Relaxed structures: HgO

In HgO, one Hg atom in 16 was replaced by Al, Cu or Ga. All runs used one cell of 32 atoms, in which the atoms and the lattice relaxed.

Al substituting for Hg in HgO (Pnma), 1 in 16, relaxed in r2SCAN+D3(BJ):
32
Lattice="-6.7224 5.3238 -0.106 6.7224 5.3238 0.106 -0.1162 -5.3238 -7.0579" pbc="T T T"
O -1.166 -1.331 -6.778
O -1.46 3.993 -6.719
Hg -4.124 1.508 -6.18
Hg -0.764 -3.986 -6.114
Hg 2.598 1.153 -6.074
Hg -0.764 1.324 -6.114
O 2.608 3.993 -5.479
O 2.655 -1.331 -5.29
Al -2.31 3.993 -5.053
O -2.418 1.959 -5.047
O 4.304 0.703 -4.941
Hg 0.8 3.993 -4.478
Hg -2.48 -1.331 -4.392
Hg 0.932 -1.331 -4.2
O 0.837 1.374 -3.808
O 0.837 6.612 -3.808
O -1.127 3.993 -3.727
O -0.86 -1.331 -3.164
Hg -4.228 1.394 -2.698
Hg -0.865 1.432 -2.657
Hg -0.865 6.554 -2.657
Hg 2.495 1.268 -2.592
O 2.2 3.993 -2.203
O -4.543 3.993 -1.964
O -2.548 1.354 -1.498
O -2.548 6.632 -1.498
Hg 0.57 3.993 -0.964
Hg 3.847 3.993 -0.968
Hg -2.793 3.993 -0.853
Hg 0.511 9.317 -0.683
O 1.044 1.405 -0.217
O 1.044 6.581 -0.217

Al substituting for Hg in HgO (Pnma), 1 in 16, relaxed in rVV10:
32
Lattice="-6.8425 5.3837 -0.122 6.8425 5.3837 0.122 -0.1326 -5.3837 -7.2211" pbc="T T T"
O -1.18 -1.346 -6.939
O -1.492 4.038 -6.849
Hg -0.809 -3.996 -6.254
Hg -0.809 1.304 -6.254
Hg -4.224 1.509 -6.33
Hg 2.618 1.182 -6.208
O 2.65 4.038 -5.616
O 2.699 -1.346 -5.417
O -2.489 1.969 -5.154
Al -2.368 4.038 -5.173
O 4.354 0.723 -5.032
Hg 0.802 4.038 -4.573
Hg -2.534 -1.346 -4.504
Hg 0.947 -1.346 -4.285
O 0.845 1.399 -3.906
O 0.845 6.677 -3.906
O -1.182 4.038 -3.822
O -0.892 -1.346 -3.233
Hg -4.311 1.413 -2.77
Hg -0.892 1.454 -2.725
Hg -0.892 6.622 -2.725
Hg 2.531 1.279 -2.648
O 2.274 4.038 -2.259
O -4.62 4.038 -2.032
O -2.602 1.378 -1.527
O -2.602 6.697 -1.527
Hg 0.613 4.038 -0.985
Hg 3.947 4.038 -0.979
Hg -2.828 4.038 -0.891
Hg 0.538 9.421 -0.678
O 1.051 1.411 -0.229
O 1.051 6.665 -0.229

Cu substituting for Hg in HgO (Pnma), 1 in 16, spin-polarized, relaxed in r2SCAN+D3(BJ):
32
Lattice="-6.6292 5.4163 -0.0732 6.6292 5.4163 0.0732 -0.0793 -5.4163 -7.0433" pbc="T T T"
O -0.976 4.062 -6.889
O -1.048 -1.354 -6.731
Hg -4.137 1.54 -6.114
Hg -0.823 1.566 -6.076
Hg 5.806 1.142 -6.003
Hg 2.492 1.168 -6.041
O 2.438 -1.354 -5.552
O 2.394 4.062 -5.563
O 4.147 0.743 -4.856
O -2.483 1.965 -4.929
Cu -2.561 4.062 -4.655
Hg 0.762 -1.354 -4.418
Hg 0.677 4.062 -4.446
Hg 4.039 4.062 -4.411
O 0.882 1.371 -3.764
O 0.882 6.753 -3.764
O -1.096 4.062 -3.473
O -0.959 -1.354 -3.308
Hg 2.528 1.342 -2.562
Hg -4.101 1.366 -2.636
Hg -0.796 1.422 -2.61
Hg -0.796 6.703 -2.61
O -4.177 4.062 -2.219
O 2.337 4.062 -2.042
O -2.448 1.356 -1.428
O -2.448 6.768 -1.428
Hg -5.837 4.062 -1.054
Hg -2.555 4.062 -0.971
Hg 4.04 4.062 -0.91
Hg 0.701 4.062 -0.843
O 0.924 1.331 -0.193
O 0.924 6.793 -0.193

Cu substituting for Hg in HgO (Pnma), 1 in 16, spin-polarized, relaxed in rVV10:
32
Lattice="-6.758 5.459 -0.0662 6.758 5.459 0.0662 -0.0715 -5.459 -7.21" pbc="T T T"
O -0.995 4.094 -7.03
O -1.057 -1.365 -6.873
Hg -4.215 1.529 -6.259
Hg 2.543 1.201 -6.193
Hg 5.918 1.18 -6.165
Hg -0.84 1.549 -6.231
O 2.508 -1.365 -5.681
O 2.467 4.094 -5.697
O 4.233 0.773 -4.966
O -2.525 1.956 -5.032
Cu -2.6 4.094 -4.762
Hg -2.618 -1.365 -4.575
Hg 0.705 4.094 -4.552
Hg 0.802 -1.365 -4.506
O 0.903 1.386 -3.873
O 0.903 6.803 -3.873
O -1.115 4.094 -3.563
O -0.959 -1.365 -3.366
Hg -4.178 1.378 -2.702
Hg -0.811 1.439 -2.684
Hg -0.811 6.75 -2.684
Hg 2.58 1.351 -2.636
O -4.271 4.094 -2.248
O 2.38 4.094 -2.101
O -2.491 1.371 -1.459
O -2.491 6.818 -1.459
Hg -5.962 4.094 -1.052
Hg -2.61 4.094 -0.974
Hg 0.717 4.094 -0.858
Hg 4.117 4.094 -0.934
O 0.935 1.352 -0.219
O 0.935 6.836 -0.219

Ga substituting for Hg in HgO (Pnma), 1 in 16, relaxed in r2SCAN+D3(BJ):
32
Lattice="-6.7151 5.3519 -0.0963 6.7151 5.3519 0.0963 -0.1059 -5.3519 -7.0455" pbc="T T T"
O -1.142 -1.338 -6.762
O -1.4 4.014 -6.708
Hg -4.134 1.477 -6.168
Hg -0.777 -4.008 -6.116
Hg 2.581 1.199 -6.072
Hg -0.777 1.333 -6.116
O 2.589 4.014 -5.489
O 2.608 -1.338 -5.394
O -2.436 1.87 -5.008
Ga -2.326 4.014 -4.979
O 4.279 0.806 -4.912
Hg -2.485 -1.338 -4.395
Hg 0.806 4.014 -4.44
Hg 0.919 -1.338 -4.225
O 0.845 1.37 -3.802
O 0.845 6.658 -3.802
O -1.102 4.014 -3.611
O -0.864 -1.338 -3.165
Hg -4.21 1.393 -2.684
Hg 2.505 1.283 -2.588
Hg -0.851 1.408 -2.642
Hg -0.851 6.62 -2.642
O 2.213 4.014 -2.19
O -4.495 4.014 -2
O -2.533 1.347 -1.48
O -2.533 6.681 -1.48
Hg 3.876 4.014 -0.967
Hg -2.755 4.014 -0.881
Hg 0.594 4.014 -0.943
Hg 0.56 9.366 -0.697
O 1.02 1.375 -0.233
O 1.02 6.653 -0.233

Ga substituting for Hg in HgO (Pnma), 1 in 16, relaxed in rVV10:
32
Lattice="-6.8358 5.4169 -0.1078 6.8358 5.4169 0.1078 -0.1176 -5.4169 -7.2008" pbc="T T T"
O -1.149 -1.354 -6.913
O -1.412 4.063 -6.831
Hg -0.824 -4.031 -6.254
Hg -0.824 1.323 -6.254
Hg -4.237 1.474 -6.309
Hg 2.598 1.234 -6.201
O 2.628 4.063 -5.623
O 2.643 -1.354 -5.535
O -2.511 1.865 -5.103
Ga -2.388 4.063 -5.077
O 4.325 0.844 -4.995
Hg -2.54 -1.354 -4.503
Hg 0.812 4.063 -4.522
Hg 0.932 -1.354 -4.311
O 0.856 1.393 -3.899
O 0.856 6.732 -3.899
O -1.15 4.063 -3.674
O -0.897 -1.354 -3.23
Hg -4.291 1.409 -2.75
Hg -0.875 1.424 -2.707
Hg -0.875 6.701 -2.707
Hg 2.545 1.299 -2.642
O 2.289 4.063 -2.239
O -4.557 4.063 -2.076
O -2.584 1.365 -1.503
O -2.584 6.76 -1.503
Hg 0.642 4.063 -0.958
Hg 3.987 4.063 -0.979
Hg -2.776 4.063 -0.928
Hg 0.603 9.48 -0.698
O 1.02 1.37 -0.249
O 1.02 6.755 -0.249
